Relaxed structures: K2SrThS4

One point defect at a time was put into K2SrThS4: K vacancy (site 1 of 2); K vacancy (site 2 of 2). The perfect cell has 48 atoms. Its lattice was held, and the atoms relaxed.

K2SrThS4 (P2/m), relaxed in r2SCAN:
{"group": "P2/m", "cell": {"a": 7.401, "b": 4.271, "c": 7.716, "beta": 108.44}, "sites": [["K", "1a", 0, 0, 0], ["K", "1e", 0.5, 0.5, 0], ["S", "2m", 0.2588, 0, 0.71], ["S", "2n", 0.2802, 0.5, 0.2915], ["Sr", "1f", 0, 0.5, 0.5], ["Th", "1g", 0.5, 0, 0.5]]}

K2SrThS4 (P2/m), relaxed in PBEsol:
{"group": "P2/m", "cell": {"a": 7.318, "b": 4.226, "c": 7.633, "beta": 108.49}, "sites": [["K", "1a", 0, 0, 0], ["K", "1e", 0.5, 0.5, 0], ["S", "2m", 0.2582, 0, 0.7103], ["S", "2n", 0.2806, 0.5, 0.2921], ["Sr", "1f", 0, 0.5, 0.5], ["Th", "1g", 0.5, 0, 0.5]]}

K2SrThS4 (P2/m), relaxed in r2SCAN+rVV10:
{"group": "P2/m", "cell": {"a": 7.363, "b": 4.251, "c": 7.655, "beta": 108.5}, "sites": [["K", "1a", 0, 0, 0], ["K", "1e", 0.5, 0.5, 0], ["S", "2m", 0.2586, 0, 0.7119], ["S", "2n", 0.279, 0.5, 0.2897], ["Sr", "1f", 0, 0.5, 0.5], ["Th", "1g", 0.5, 0, 0.5]]}

A neutral K vacancy (site 1 of 2) in K2SrThS4 (P2/m), 48-atom cell, spin-polarized, relaxed in r2SCAN:
{"group": "P-1", "cell": {"a": 11.301, "b": 11.51, "c": 12.293, "alpha": 77.14, "beta": 74.88, "gamma": 65.04}, "sites": [["K", "1h", 0.5, 0.5, 0.5], ["K", "2i", 0.0828, 0.5839, 0.5833], ["K", "2i", 0.1633, 0.1619, 0.1616], ["K", "2i", 0.2459, 0.7545, 0.754], ["K", "2i", 0.3328, 0.332, 0.3323], ["K", "2i", 0.411, 0.9185, 0.9185], ["S", "2i", 0.0064, 0.02, 0.7212], ["S", "2i", 0.0652, 0.6118, 0.3226], ["S", "2i", 0.101, 0.5562, 0.8435], ["S", "2i", 0.161, 0.149, 0.4407], ["S", "2i", 0.1767, 0.1897, 0.8887], ["S", "2i", 0.2326, 0.778, 0.4901], ["S", "2i", 0.2731, 0.7157, 0.0116], ["S", "2i", 0.3271, 0.3159, 0.6058], ["S", "2i", 0.3397, 0.3507, 0.058], ["S", "2i", 0.3985, 0.9457, 0.6565], ["S", "2i", 0.435, 0.887, 0.1779], ["S", "2i", 0.4945, 0.4841, 0.7729], ["Sr", "2i", 0.0822, 0.5847, 0.0829], ["Sr", "2i", 0.2486, 0.751, 0.2498], ["Sr", "2i", 0.4165, 0.9166, 0.417], ["Th", "1b", 0, 0, 0.5], ["Th", "1e", 0.5, 0.5, 0], ["Th", "2i", 0.1657, 0.166, 0.6685], ["Th", "2i", 0.3338, 0.3353, 0.8314]]}

A neutral K vacancy (site 1 of 2) in K2SrThS4 (P2/m), 48-atom cell, spin-polarized, relaxed in PBEsol:
{"group": "P-1", "cell": {"a": 11.18, "b": 11.389, "c": 12.159, "alpha": 77.11, "beta": 74.81, "gamma": 65.04}, "sites": [["K", "1h", 0.5, 0.5, 0.5], ["K", "2i", 0.0828, 0.5839, 0.5833], ["K", "2i", 0.1634, 0.1619, 0.1615], ["K", "2i", 0.2457, 0.7547, 0.7543], ["K", "2i", 0.3328, 0.332, 0.3323], ["K", "2i", 0.4108, 0.9185, 0.9186], ["S", "2i", 0.0064, 0.0204, 0.7211], ["S", "2i", 0.0656, 0.6114, 0.3225], ["S", "2i", 0.1005, 0.5565, 0.8436], ["S", "2i", 0.1609, 0.1487, 0.441], ["S", "2i", 0.1766, 0.19, 0.8883], ["S", "2i", 0.233, 0.7778, 0.49], ["S", "2i", 0.2723, 0.7162, 0.012], ["S", "2i", 0.327, 0.3157, 0.606], ["S", "2i", 0.3398, 0.3509, 0.0576], ["S", "2i", 0.3989, 0.9454, 0.6563], ["S", "2i", 0.4347, 0.8872, 0.1781], ["S", "2i", 0.4945, 0.4841, 0.7731], ["Sr", "2i", 0.0823, 0.5846, 0.0829], ["Sr", "2i", 0.2487, 0.7508, 0.2498], ["Sr", "2i", 0.4166, 0.9166, 0.417], ["Th", "1b", 0, 0, 0.5], ["Th", "1e", 0.5, 0.5, 0], ["Th", "2i", 0.1658, 0.1661, 0.6684], ["Th", "2i", 0.3339, 0.3356, 0.8312]]}

A neutral K vacancy (site 1 of 2) in K2SrThS4 (P2/m), 48-atom cell, spin-polarized, relaxed in r2SCAN+rVV10:
{"group": "P-1", "cell": {"a": 11.247, "b": 11.441, "c": 12.22, "alpha": 76.95, "beta": 74.83, "gamma": 64.99}, "sites": [["K", "1h", 0.5, 0.5, 0.5], ["K", "2i", 0.0828, 0.5838, 0.5832], ["K", "2i", 0.1637, 0.1624, 0.1622], ["K", "2i", 0.2462, 0.754, 0.7537], ["K", "2i", 0.3327, 0.3322, 0.3325], ["K", "2i", 0.4115, 0.9183, 0.9184], ["S", "2i", 0.0061, 0.0188, 0.7226], ["S", "2i", 0.066, 0.6106, 0.323], ["S", "2i", 0.1003, 0.5572, 0.8428], ["S", "2i", 0.1611, 0.1497, 0.4399], ["S", "2i", 0.1762, 0.1884, 0.8901], ["S", "2i", 0.2334, 0.7767, 0.4906], ["S", "2i", 0.2723, 0.7173, 0.0107], ["S", "2i", 0.3271, 0.3165, 0.605], ["S", "2i", 0.3394, 0.3499, 0.0591], ["S", "2i", 0.3993, 0.9442, 0.657], ["S", "2i", 0.4345, 0.8885, 0.1773], ["S", "2i", 0.4946, 0.4847, 0.772], ["Sr", "2i", 0.0822, 0.5849, 0.0827], ["Sr", "2i", 0.2487, 0.7512, 0.2496], ["Sr", "2i", 0.4166, 0.9166, 0.417], ["Th", "1b", 0, 0, 0.5], ["Th", "1e", 0.5, 0.5, 0], ["Th", "2i", 0.1656, 0.1656, 0.6689], ["Th", "2i", 0.3336, 0.3351, 0.8315]]}

A neutral K vacancy (site 2 of 2) in K2SrThS4 (P2/m), 48-atom cell, relaxed in r2SCAN:
{"group": "P-1", "cell": {"a": 11.301, "b": 11.51, "c": 12.293, "alpha": 77.14, "beta": 74.88, "gamma": 65.04}, "sites": [["K", "1g", 0, 0.5, 0.5], ["K", "2i", 0.0951, 0.0785, 0.0811], ["K", "2i", 0.1658, 0.6683, 0.668], ["K", "2i", 0.2585, 0.2407, 0.2435], ["K", "2i", 0.3344, 0.8373, 0.8375], ["K", "2i", 0.4168, 0.4157, 0.416], ["S", "2i", 0.0185, 0.4728, 0.7598], ["S", "2i", 0.0776, 0.0644, 0.3577], ["S", "2i", 0.0889, 0.1026, 0.8087], ["S", "2i", 0.1477, 0.6953, 0.4075], ["S", "2i", 0.185, 0.6383, 0.928], ["S", "2i", 0.2432, 0.2325, 0.5234], ["S", "2i", 0.256, 0.2708, 0.9729], ["S", "2i", 0.3143, 0.8626, 0.5742], ["S", "2i", 0.3498, 0.7988, 0.098], ["S", "2i", 0.41, 0.4006, 0.6895], ["S", "2i", 0.4241, 0.4325, 0.1423], ["S", "2i", 0.4807, 0.0323, 0.735], ["Sr", "1c", 0, 0.5, 0], ["Sr", "1f", 0.5, 0, 0.5], ["Sr", "2i", 0.1663, 0.6636, 0.1682], ["Sr", "2i", 0.3341, 0.8325, 0.3332], ["Th", "2i", 0.0835, 0.0838, 0.5833], ["Th", "2i", 0.251, 0.2503, 0.7503], ["Th", "2i", 0.4173, 0.4155, 0.9164]]}

A neutral K vacancy (site 2 of 2) in K2SrThS4 (P2/m), 48-atom cell, relaxed in PBEsol:
{"group": "P-1", "cell": {"a": 11.18, "b": 11.389, "c": 12.159, "alpha": 77.11, "beta": 74.81, "gamma": 65.04}, "sites": [["K", "1g", 0, 0.5, 0.5], ["K", "2i", 0.0951, 0.0786, 0.081], ["K", "2i", 0.1657, 0.6684, 0.668], ["K", "2i", 0.2586, 0.2407, 0.2433], ["K", "2i", 0.3344, 0.8374, 0.8376], ["K", "2i", 0.4169, 0.4157, 0.416], ["S", "2i", 0.018, 0.4733, 0.7599], ["S", "2i", 0.0775, 0.0642, 0.358], ["S", "2i", 0.089, 0.1029, 0.8084], ["S", "2i", 0.1482, 0.6949, 0.4074], ["S", "2i", 0.1845, 0.6387, 0.9281], ["S", "2i", 0.2431, 0.2323, 0.5237], ["S", "2i", 0.2561, 0.271, 0.9726], ["S", "2i", 0.3148, 0.8622, 0.5741], ["S", "2i", 0.3494, 0.799, 0.0982], ["S", "2i", 0.4099, 0.4004, 0.6898], ["S", "2i", 0.4242, 0.4327, 0.142], ["S", "2i", 0.4811, 0.0321, 0.7348], ["Sr", "1c", 0, 0.5, 0], ["Sr", "1f", 0.5, 0, 0.5], ["Sr", "2i", 0.1664, 0.6635, 0.1682], ["Sr", "2i", 0.3341, 0.8325, 0.3333], ["Th", "2i", 0.0835, 0.0838, 0.5833], ["Th", "2i", 0.2509, 0.2505, 0.7501], ["Th", "2i", 0.4172, 0.4158, 0.9163]]}

A neutral K vacancy (site 2 of 2) in K2SrThS4 (P2/m), 48-atom cell, relaxed in r2SCAN+rVV10:
{"group": "P-1", "cell": {"a": 11.247, "b": 11.441, "c": 12.22, "alpha": 76.95, "beta": 74.83, "gamma": 64.99}, "sites": [["K", "1g", 0, 0.5, 0.5], ["K", "2i", 0.0938, 0.0792, 0.0814], ["K", "2i", 0.166, 0.668, 0.6678], ["K", "2i", 0.2575, 0.2418, 0.2441], ["K", "2i", 0.3344, 0.8369, 0.8372], ["K", "2i", 0.4168, 0.4158, 0.4161], ["S", "2i", 0.0177, 0.4739, 0.7594], ["S", "2i", 0.0775, 0.0655, 0.3568], ["S", "2i", 0.0886, 0.1015, 0.8098], ["S", "2i", 0.1486, 0.694, 0.4079], ["S", "2i", 0.1843, 0.6395, 0.9273], ["S", "2i", 0.2434, 0.2332, 0.5226], ["S", "2i", 0.2562, 0.2692, 0.9743], ["S", "2i", 0.3152, 0.8612, 0.5746], ["S", "2i", 0.3494, 0.801, 0.0969], ["S", "2i", 0.4102, 0.401, 0.6888], ["S", "2i", 0.4238, 0.4321, 0.1434], ["S", "2i", 0.4815, 0.0304, 0.7362], ["Sr", "1c", 0, 0.5, 0], ["Sr", "1f", 0.5, 0, 0.5], ["Sr", "2i", 0.1665, 0.664, 0.168], ["Sr", "2i", 0.3341, 0.833, 0.3329], ["Th", "2i", 0.0835, 0.0837, 0.5834], ["Th", "2i", 0.2511, 0.2499, 0.7507], ["Th", "2i", 0.4174, 0.415, "11/12"]]}
